Computed properties of NbCu2CoAl2 (Pmma)

NbCu2CoAl2 was derived from NbRu2CoAl2 (Pmma; itself made from RuAl by substitution) by replacing Ru by Cu.

Method
r2SCAN: meta-GGA DFT (our DFT code), gave the structure
HSE06: hybrid DFT (our DFT code), relaxed for itself
SevenNet-0: machine-learned potential, relaxed for itself

Computing times, on virtual CPUs of a shared AMD EPYC server
Method | k-points | One run
r2SCAN (our DFT code) | 7×10×2 | 68 s on 1 CPU
r2SCAN (VASP) | 7×10×2 | not given
r2SCAN+rVV10 (our DFT code) | 7×10×2 | 82 s on 2 CPUs
HSE06 (our DFT code) | 7×10×2 | 1.8 min on 4 CPUs
SevenNet-0 | n/a | under 1 s on 1 CPU
One run is the wall time to compute the 12-atom cell from scratch, at fixed geometry with those k-points, plus any analysis of its bands, orbitals and charges, which differs between methods.

A machine-learned potential finds that this structure, once disturbed, distorts and gains at least 14 meV per atom. The properties listed below are for a state with no moment on Co. HSE06 tends to make a metal's bands too wide and its moments too large, so a GGA is often nearer to measurement. The density of states is a broadened average over interpolated bands, and can be 20% or more from the value at the Fermi level itself.

Structure
The crystal is orthorhombic, Pmma (No. 51), with a = 4.230 Å, b = 2.824 Å, c = 13.104 Å. Its sites are Al 2e (3/4, 0, 0.2253), 2e (1/4, 0, 0.0766); Co 2f (3/4, 1/2, 0.0744); Nb 2e (1/4, 0, 0.4300); Cu 2f (1/4, 1/2, 0.6220), 2f (1/4, 1/2, 0.2452).

Stability
At 0 K, PBEsol in our DFT code finds it unstable, with imaginary vibration at the zone centre (down to 63i cm⁻¹).

Properties
Method | Formation energy (eV/atom) | Volume per atom (Å³) | Density of states within 0.4 eV of E_F (states/eV per atom)
r2SCAN | −0.200 | 13.05 | 0.53
HSE06 | −0.134 | 13.09 | 0.38
SevenNet-0 | −0.270 | 13.40 | n/a

It has no band gap in r2SCAN, and the states at the Fermi level are mainly Nb d and Co d. It has none in HSE06 either.